Relaxed structures: SiC

Films of SiC with (010) faces were cut to different thicknesses. Each has the bulk's composition, and bare surfaces. The in-plane lattice was held at the bulk's, and all atoms relaxed.

The (010) surface of SiC (Cm), 4.2 Å film, relaxed in PBE (GPAW):
18
Lattice="10.0119 0.0081 0 -0.0033 4.5454 0 0 0 15.806" pbc="T T F"
Si 0.28 1.258 6.41
C 3.059 1.376 6.479
Si 4.859 1.928 6.593
Si 8.147 2.318 6.576
C 1.921 2.143 6.803
C 6.658 1.215 7.112
Si 3.095 0.126 7.903
C 1.804 3.226 7.903
Si 5.191 3.736 7.903
C 8.156 3.659 7.903
Si 0.054 4.104 7.903
C 6.912 4.507 7.903
C 6.658 1.215 8.694
C 1.921 2.143 9.003
Si 4.859 1.928 9.213
Si 8.147 2.318 9.23
C 3.059 1.376 9.327
Si 0.28 1.258 9.396

The (010) surface of SiC (Cm), 5.6 Å film, relaxed in PBE (GPAW):
24
Lattice="10.0119 0.0081 0 -0.0033 4.5454 0 0 0 17.2091" pbc="T T F"
Si 7.903 2.364 6.27
C 3.182 1.419 6.513
Si 0.192 1.429 6.589
C 6.664 1.09 6.839
Si 4.983 1.896 6.771
C 2.005 2.14 6.788
Si 9.974 3.96 7.672
C 1.861 3.222 7.792
C 8.021 3.583 7.809
Si 3.115 0.128 7.855
C 6.925 0.08 7.905
Si 5.227 3.738 8.086
Si 0.223 1.461 9.123
C 1.918 2.349 9.304
C 6.869 0.953 9.417
C 3.017 1.306 9.4
Si 8.119 2.405 9.354
Si 4.97 1.683 9.537
C 1.657 3.359 10.37
Si 9.987 4.173 10.438
C 7.01 4.417 10.421
Si 5.196 3.705 10.62
C 8.186 3.696 10.696
Si 2.899 0.088 10.939

The (010) surface of SiC (Cm), 7.0 Å film, relaxed in PBE (GPAW):
30
Lattice="10.0119 0.0081 0 -0.0033 4.5454 0 0 0 18.6121" pbc="T T F"
Si 7.914 2.361 6.313
C 3.161 1.445 6.476
Si 0.203 1.435 6.619
Si 4.991 1.93 6.615
C 6.661 1.098 6.849
C 1.979 2.126 6.837
Si 9.991 3.987 7.72
Si 3.079 0.123 7.791
C 8.05 3.607 7.82
C 1.839 3.195 7.917
C 6.936 0.101 7.963
Si 5.217 3.743 7.973
C 6.869 0.933 9.306
C 3.007 1.264 9.306
Si 0.202 1.373 9.306
Si 4.952 1.703 9.306
C 1.94 2.352 9.306
Si 8.116 2.415 9.306
C 6.936 0.101 10.649
Si 5.217 3.743 10.639
C 1.839 3.195 10.695
Si 3.079 0.123 10.821
C 8.05 3.607 10.792
Si 9.991 3.987 10.892
C 6.661 1.098 11.763
C 1.979 2.126 11.775
Si 0.203 1.435 11.993
Si 4.991 1.93 11.997
C 3.161 1.445 12.137
Si 7.914 2.361 12.299

The (010) surface of SiC (Cm), 8.4 Å film, relaxed in PBE (GPAW):
36
Lattice="10.0119 0.0081 0 -0.0033 4.5454 0 0 0 20.0151" pbc="T T F"
Si 7.81 2.434 6.164
Si 5.031 1.889 6.36
Si 0.202 1.449 6.534
C 3.195 1.455 6.471
C 2.018 2.124 6.825
C 6.637 1.103 6.862
Si 9.97 3.924 7.554
Si 3.147 0.128 7.785
C 8.031 3.601 7.79
Si 5.251 3.653 7.771
C 1.867 3.211 7.887
C 6.892 0.089 7.964
Si 0.198 1.369 9.054
Si 8.084 2.394 9.234
C 3.081 1.296 9.308
C 1.922 2.343 9.308
C 6.756 0.923 9.374
Si 4.984 1.911 9.361
C 1.749 3.191 10.641
C 6.929 0.074 10.707
C 8.085 3.573 10.707
Si 9.988 4.188 10.654
Si 3.08 0.117 10.781
Si 5.202 3.646 10.961
C 6.875 0.942 12.128
C 1.884 2.358 12.051
C 3.026 1.324 12.226
Si 0.247 1.376 12.244
Si 8.151 2.405 12.23
Si 4.965 1.647 12.461
C 1.63 3.372 13.153
C 7.022 4.401 13.19
Si 5.207 3.726 13.481
C 8.2 3.732 13.544
Si 0.024 4.158 13.655
Si 2.805 0.157 13.851
